Computed properties of Ba3Mg2Cu2P4 (P-3m1)

This crystal was built from Sr3Mg2Cu2As4 (P-3m1) by replacing Sr by Ba, then replacing As by P.

How was it computed?
Structure relaxed by HSE06 in our DFT code. Also run on that structure: G0W0@r2SCAN (VASP). Relaxed separately: r2SCAN (our DFT code).

Computing times, on virtual CPUs of a shared AMD EPYC server
Method | k-points | One run
HSE06 (our DFT code) | 6×6×2 | 51 s on 2 CPUs
r2SCAN (our DFT code) | 6×6×2 | 24 s on 1 CPU
r2SCAN+D3(BJ) (VASP) | 6×6×2 | not given
TASK (GPAW) | 6×6×2 | not given
Hartree-Fock (our DFT code) | 4×4×1 | 88 s on 1 CPU
G0W0@r2SCAN (VASP) | 4×4×1 | not given
evGW@r2SCAN (VASP) | 3×3×1 | not given
One run is the wall time to compute the 11-atom cell from scratch, at fixed geometry with those k-points, plus any analysis of its bands, orbitals and charges, which differs between methods. Semilocal runs correct the energies, forces and stresses of Hartree-Fock (our DFT code) for a coarse k-mesh, and a single run's time leaves them out.

The G0W0@r2SCAN gap is rough, as its basis and k-mesh aren't fully converged. The formation energy's elemental references include orthorhombic P.

What does the calculation predict?
Property | Method and value
Band gap (eV) | HSE06 gives 0.83, G0W0@r2SCAN gives 0.53, r2SCAN gives 0.27
Formation energy (eV/atom) | HSE06 gives −0.963, r2SCAN gives −0.989
Volume per atom (Å³) | HSE06 gives 24.17, r2SCAN gives 24.12

In HSE06 the gap is indirect. evGW@r2SCAN tends to overestimate gaps. The self-consistent evGW@r2SCAN in the program VASP gives a band gap of 0.64 eV. Hartree-Fock typically makes a semiconductor's gap 5.9 eV too wide. Hartree-Fock in our DFT code disagrees on the band gap, giving 6.18 eV. PBEsol in our DFT code disagrees on the band gap, giving 0.02 eV.

What is known of its stability?
At 0 K, HSE06 finds no imaginary vibration at the zone centre.

Where are the atoms?
The crystal is trigonal, P-3m1 (No. 164), with a = 4.297 Å, c = 16.632 Å. Its sites are Mg 2d (1/3, 2/3, 0.4439); Cu 2d (2/3, 1/3, 0.1354); P 2d (1/3, 2/3, 0.1352), 2d (2/3, 1/3, 0.3976); Ba 1a (0, 0, 0), 2c (0, 0, 0.2705).